Trigonal HfPtSe2Te2 from first principles

The starting structure is that of PtSe2 (P-3m1), with 1/2 of the Pt replaced by Hf and 1/2 of the Se replaced by Te in one ordered arrangement.

We optimised the atoms and lattice with plane-wave r2SCAN+rVV10 in VASP, keeping the symmetry. We then ran RPA@r2SCAN (VASP) on the result. For comparison we relaxed it with rev-vdW-DF2 (VASP).

Computing times, on virtual CPUs of a shared Intel Xeon server
Method | k-points | One run
r2SCAN+rVV10 (VASP) | 10×10×3 | 3.6 min on 1 CPU
rev-vdW-DF2 (VASP) | 10×10×3 | 1.9 min on 1 CPU
v2-sregTM (VASP) | 10×10×3 | 1.7 min on 1 CPU
HSE06 (VASP) | 10×10×4 | 15 min on 16 CPUs
HSE12 (VASP) | 6×6×2 | 7 min on 8 CPUs
RPA@r2SCAN (VASP) | n/a | 2.5 h on 16 CPUs
One run is the wall time to compute the 6-atom cell from scratch, at fixed geometry with those k-points, plus any analysis of its bands, orbitals and charges, which differs between methods. HSE06 (VASP) takes its exact exchange from every second k-point along each axis. The RPA's time for a cell covers about twenty starts of its program, on the primitive cell and several k-meshes, which count as one run.

The RPA's numerical error is about 5 meV per atom in a crystal with a clear gap and 15 in one without, or at times three times that, so it doesn't resolve smaller differences. The density of states is a broadened average over interpolated bands, and can be 20% or more from the value at the Fermi level itself.

data_HfPtSe2Te2
_symmetry_space_group_name_H-M 'P-3m1'
_symmetry_Int_Tables_number 164
_cell_length_a 3.824
_cell_length_b 3.824
_cell_length_c 12.098
_cell_angle_alpha 90
_cell_angle_beta 90
_cell_angle_gamma 120
loop_
_atom_site_label
_atom_site_fract_x
_atom_site_fract_y
_atom_site_fract_z
Se1 0.6667 0.3333 0.3965
Te1 0.3333 0.6667 0.1497
Hf1 0 0 0
Pt1 0 0 0.5

Formation energy (eV/atom): r2SCAN+rVV10 gives −0.688, rev-vdW-DF2 gives −0.585, RPA@r2SCAN gives −0.640
Volume per atom (Å³): r2SCAN+rVV10 gives 25.53, rev-vdW-DF2 gives 24.91
Density of states at E_F (states/eV per atom): r2SCAN+rVV10 gives 0.17, rev-vdW-DF2 gives 0.22

It has no band gap in r2SCAN+rVV10, and the states at the Fermi level are mainly Hf d and Te p. It has none in HSE06 either.